Relaxed structures: Ta5B2P

In Ta5B2P, one Ta atom in 20 (4-fold site) was replaced by Co, Sn or Hf. All runs used one cell of 32 atoms, in which the atoms and the lattice relaxed.

Ta5B2P (Fmmm), relaxed in r2SCAN+rVV10:
{"group": "Fmmm", "cell": {"a": 8.705, "b": 8.705, "c": 11.441}, "sites": [["B", "8g", 0.1174, 0, 0], ["B", "8h", 0, 0.1176, 0.5], ["P", "8f", 0.25, 0.25, 0.25], ["Ta", "8e", 0.25, 0.25, 0], ["Ta", "16m", 0, 0.1669, 0.1412], ["Ta", "16n", 0.1669, 0, 0.3589]]}

Ta5B2P (Fmmm), relaxed in HSE06:
{"group": "Fmmm", "cell": {"a": 8.709, "b": 8.71, "c": 11.454}, "sites": [["B", "8g", 0.117, 0, 0], ["B", "8h", 0, 0.1172, 0.5], ["P", "8f", 0.25, 0.25, 0.25], ["Ta", "8e", 0.25, 0.25, 0], ["Ta", "16m", 0, 0.167, 0.1412], ["Ta", "16n", 0.167, 0, 0.3588]]}

Co substituting for Ta (4-fold site) in Ta5B2P (Fmmm), 1 in 20, spin-polarized, relaxed in r2SCAN:
{"group": "C2/m", "cell": {"a": 8.646, "b": 11.493, "c": 8.636, "beta": 90.04}, "sites": [["B", "4i", 0.1315, 0, 0.2475], ["B", "4i", 0.136, 0.5, 0.7518], ["B", "4i", 0.2473, 0, 0.6357], ["B", "4i", 0.2476, 0, 0.8669], ["Co", "2a", 0, 0, 0], ["P", "4g", 0, 0.2611, 0], ["P", "4h", 0, 0.2485, 0.5], ["Ta", "2b", 0, 0.5, 0], ["Ta", "2c", 0, 0, 0.5], ["Ta", "2d", 0, 0.5, 0.5], ["Ta", "8j", 0.0795, 0.1399, 0.757], ["Ta", "8j", 0.0838, 0.3592, 0.2513], ["Ta", "8j", 0.2418, 0.1391, 0.0787], ["Ta", "8j", 0.25, 0.3587, 0.5839]]}

Co substituting for Ta (4-fold site) in Ta5B2P (Fmmm), 1 in 20, spin-polarized, relaxed in PBEsol:
{"group": "C2/m", "cell": {"a": 8.599, "b": 11.454, "c": 8.593, "beta": 90.03}, "sites": [["B", "4i", 0.1303, 0, 0.246], ["B", "4i", 0.1359, 0.5, 0.7521], ["B", "4i", 0.2457, 0, 0.8683], ["B", "4i", 0.2471, 0, 0.6355], ["Co", "2a", 0, 0, 0], ["P", "4g", 0, 0.2609, 0], ["P", "4h", 0, 0.2486, 0.5], ["Ta", "2b", 0, 0.5, 0], ["Ta", "2c", 0, 0, 0.5], ["Ta", "2d", 0, 0.5, 0.5], ["Ta", "8j", 0.0794, 0.1402, 0.7566], ["Ta", "8j", 0.0841, 0.3593, 0.2513], ["Ta", "8j", 0.2421, 0.1392, 0.0787], ["Ta", "8j", 0.25, 0.1413, 0.4161]]}

Co substituting for Ta (4-fold site) in Ta5B2P (Fmmm), 1 in 20, spin-polarized, relaxed in r2SCAN+rVV10:
{"group": "C2/m", "cell": {"a": 8.627, "b": 11.468, "c": 8.618, "beta": 90.04}, "sites": [["B", "4i", 0.1313, 0, 0.2474], ["B", "4i", 0.1359, 0.5, 0.7518], ["B", "4i", 0.2473, 0, 0.6356], ["B", "4i", 0.2474, 0, 0.8671], ["Co", "2a", 0, 0, 0], ["P", "4g", 0, 0.261, 0], ["P", "4h", 0, 0.2485, 0.5], ["Ta", "2b", 0, 0.5, 0], ["Ta", "2c", 0, 0, 0.5], ["Ta", "2d", 0, 0.5, 0.5], ["Ta", "8j", 0.0796, 0.14, 0.7569], ["Ta", "8j", 0.0838, 0.3591, 0.2513], ["Ta", "8j", 0.2419, 0.1392, 0.0787], ["Ta", "8j", 0.25, 0.3586, 0.5839]]}

Co substituting for Ta (4-fold site) in Ta5B2P (Fmmm), 1 in 20, spin-polarized, relaxed in HSE06:
{"group": "C2/m", "cell": {"a": 8.641, "b": 11.471, "c": 8.629, "beta": 90.05}, "sites": [["B", "4i", 0.1333, 0, 0.2493], ["B", "4i", 0.1363, 0.5, 0.7514], ["B", "4i", 0.2478, 0, 0.6361], ["B", "4i", 0.2497, 0, 0.8652], ["Co", "2a", 0, 0, 0], ["P", "4g", 0, 0.2606, 0], ["P", "4h", 0, 0.2485, 0.5], ["Ta", "2b", 0, 0.5, 0], ["Ta", "2c", 0, 0, 0.5], ["Ta", "2d", 0, 0.5, 0.5], ["Ta", "8j", 0.0795, 0.1397, 0.757], ["Ta", "8j", 0.0832, 0.359, 0.2514], ["Ta", "8j", 0.2419, 0.139, 0.0785], ["Ta", "8j", 0.2499, 0.3586, 0.5835]]}

Sn substituting for Ta (4-fold site) in Ta5B2P (Fmmm), 1 in 20, relaxed in r2SCAN:
{"group": "C2/m", "cell": {"a": 8.69, "b": 11.561, "c": 8.72, "beta": 90.18}, "sites": [["B", "4i", 0.1369, 0.5, 0.2503], ["B", "4i", 0.1391, 0, 0.7435], ["B", "4i", 0.2464, 0.5, 0.8616], ["B", "4i", 0.2484, 0, 0.3641], ["P", "4g", 0, 0.2621, 0], ["P", "4h", 0, 0.2509, 0.5], ["Sn", "2a", 0, 0, 0], ["Ta", "2b", 0, 0.5, 0], ["Ta", "2c", 0, 0, 0.5], ["Ta", "2d", 0, 0.5, 0.5], ["Ta", "8j", 0.0824, 0.3601, 0.7484], ["Ta", "8j", 0.0826, 0.1451, 0.2522], ["Ta", "8j", 0.2488, 0.144, 0.9149], ["Ta", "8j", 0.2499, 0.1411, 0.5812]]}

Sn substituting for Ta (4-fold site) in Ta5B2P (Fmmm), 1 in 20, relaxed in PBEsol:
{"group": "C2/m", "cell": {"a": 8.653, "b": 11.512, "c": 8.68, "beta": 90.17}, "sites": [["B", "4i", 0.1366, 0.5, 0.2503], ["B", "4i", 0.1391, 0, 0.7433], ["B", "4i", 0.246, 0.5, 0.8614], ["B", "4i", 0.2485, 0, 0.3643], ["P", "4g", 0, 0.2619, 0], ["P", "4h", 0, 0.2509, 0.5], ["Sn", "2a", 0, 0, 0], ["Ta", "2b", 0, 0.5, 0], ["Ta", "2c", 0, 0, 0.5], ["Ta", "2d", 0, 0.5, 0.5], ["Ta", "8j", 0.0824, 0.36, 0.7483], ["Ta", "8j", 0.0826, 0.1449, 0.2522], ["Ta", "8j", 0.2488, 0.1439, 0.915], ["Ta", "8j", 0.2499, 0.1412, 0.5812]]}

Sn substituting for Ta (4-fold site) in Ta5B2P (Fmmm), 1 in 20, relaxed in r2SCAN+rVV10:
{"group": "C2/m", "cell": {"a": 8.673, "b": 11.533, "c": 8.702, "beta": 90.17}, "sites": [["B", "4i", 0.1366, 0.5, 0.2503], ["B", "4i", 0.1387, 0, 0.7437], ["B", "4i", 0.2465, 0.5, 0.8619], ["B", "4i", 0.2485, 0, 0.3643], ["P", "4g", 0, 0.2619, 0], ["P", "4h", 0, 0.251, 0.5], ["Sn", "2a", 0, 0, 0], ["Ta", "2b", 0, 0.5, 0], ["Ta", "2c", 0, 0, 0.5], ["Ta", "2d", 0, 0.5, 0.5], ["Ta", "8j", 0.0825, 0.36, 0.7484], ["Ta", "8j", 0.0826, 0.1451, 0.2521], ["Ta", "8j", 0.2488, 0.1441, 0.915], ["Ta", "8j", 0.2499, 0.1412, 0.5813]]}

Sn substituting for Ta (4-fold site) in Ta5B2P (Fmmm), 1 in 20, relaxed in HSE06:
{"group": "C2/m", "cell": {"a": 8.674, "b": 11.548, "c": 8.707, "beta": 90.2}, "sites": [["B", "4i", 0.1373, 0.5, 0.2503], ["B", "4i", 0.1392, 0, 0.7435], ["B", "4i", 0.2466, 0.5, 0.8616], ["B", "4i", 0.2484, 0, 0.3636], ["P", "4g", 0, 0.262, 0], ["P", "4h", 0, 0.2513, 0.5], ["Sn", "2a", 0, 0, 0], ["Ta", "2b", 0, 0.5, 0], ["Ta", "2c", 0, 0, 0.5], ["Ta", "2d", 0, 0.5, 0.5], ["Ta", "8j", 0.0823, 0.1453, 0.2522], ["Ta", "8j", 0.0824, 0.3601, 0.7484], ["Ta", "8j", 0.2487, 0.1442, 0.915], ["Ta", "8j", 0.2498, 0.1411, 0.5811]]}

Hf substituting for Ta (4-fold site) in Ta5B2P (Fmmm), 1 in 20, relaxed in r2SCAN:
{"group": "C2/m", "cell": {"a": 8.743, "b": 11.474, "c": 8.746, "beta": 90.01}, "sites": [["B", "4i", 0.1327, 0.5, 0.7495], ["B", "4i", 0.1341, 0, 0.2511], ["B", "4i", 0.2488, 0.5, 0.1338], ["B", "4i", 0.2495, 0.5, 0.3676], ["Hf", "2a", 0, 0, 0], ["P", "4g", 0, 0.2481, 0], ["P", "4h", 0, 0.2501, 0.5], ["Ta", "2b", 0, 0.5, 0], ["Ta", "2c", 0, 0, 0.5], ["Ta", "2d", 0, 0.5, 0.5], ["Ta", "8j", 0.0826, 0.3593, 0.2503], ["Ta", "8j", 0.0841, 0.1415, 0.748], ["Ta", "8j", 0.2482, 0.3585, 0.9161], ["Ta", "8j", 0.2499, 0.3592, 0.5826]]}

Hf substituting for Ta (4-fold site) in Ta5B2P (Fmmm), 1 in 20, relaxed in PBEsol:
{"group": "C2/m", "cell": {"a": 8.701, "b": 11.429, "c": 8.705, "beta": 90.0}, "sites": [["B", "4i", 0.1329, 0.5, 0.7495], ["B", "4i", 0.1343, 0, 0.2513], ["B", "4i", 0.2486, 0.5, 0.134], ["B", "4i", 0.2495, 0.5, 0.3675], ["Hf", "2a", 0, 0, 0], ["P", "4g", 0, 0.2483, 0], ["P", "4h", 0, 0.2501, 0.5], ["Ta", "2b", 0, 0.5, 0], ["Ta", "2c", 0, 0, 0.5], ["Ta", "2d", 0, 0.5, 0.5], ["Ta", "8j", 0.0824, 0.3593, 0.2503], ["Ta", "8j", 0.0839, 0.1415, 0.7482], ["Ta", "8j", 0.2483, 0.3586, 0.9162], ["Ta", "8j", 0.2499, 0.3592, 0.5825]]}

Hf substituting for Ta (4-fold site) in Ta5B2P (Fmmm), 1 in 20, relaxed in r2SCAN+rVV10:
{"group": "C2/m", "cell": {"a": 8.725, "b": 11.449, "c": 8.728, "beta": 90.01}, "sites": [["B", "4i", 0.1327, 0.5, 0.7495], ["B", "4i", 0.1339, 0, 0.2511], ["B", "4i", 0.2488, 0.5, 0.1337], ["B", "4i", 0.2495, 0.5, 0.3677], ["Hf", "2a", 0, 0, 0], ["P", "4g", 0, 0.2482, 0], ["P", "4h", 0, 0.2501, 0.5], ["Ta", "2b", 0, 0.5, 0], ["Ta", "2c", 0, 0, 0.5], ["Ta", "2d", 0, 0.5, 0.5], ["Ta", "8j", 0.0826, 0.3592, 0.2503], ["Ta", "8j", 0.0841, 0.1416, 0.7481], ["Ta", "8j", 0.2482, 0.3584, 0.9161], ["Ta", "8j", 0.2499, 0.3591, 0.5826]]}

Hf substituting for Ta (4-fold site) in Ta5B2P (Fmmm), 1 in 20, relaxed in HSE06:
{"group": "C2/m", "cell": {"a": 8.73, "b": 11.462, "c": 8.734, "beta": 90.01}, "sites": [["B", "4i", 0.133, 0.5, 0.7495], ["B", "4i", 0.1343, 0, 0.2512], ["B", "4i", 0.2487, 0.5, 0.134], ["B", "4i", 0.2496, 0.5, 0.3674], ["Hf", "2a", 0, 0, 0], ["P", "4g", 0, 0.2482, 0], ["P", "4h", 0, 0.2502, 0.5], ["Ta", "2b", 0, 0.5, 0], ["Ta", "2c", 0, 0, 0.5], ["Ta", "2d", 0, 0.5, 0.5], ["Ta", "8j", 0.0826, 0.3593, 0.2503], ["Ta", "8j", 0.084, 0.1417, 0.748], ["Ta", "8j", 0.2482, 0.3584, 0.9161], ["Ta", "8j", 0.2499, 0.3591, 0.5825]]}
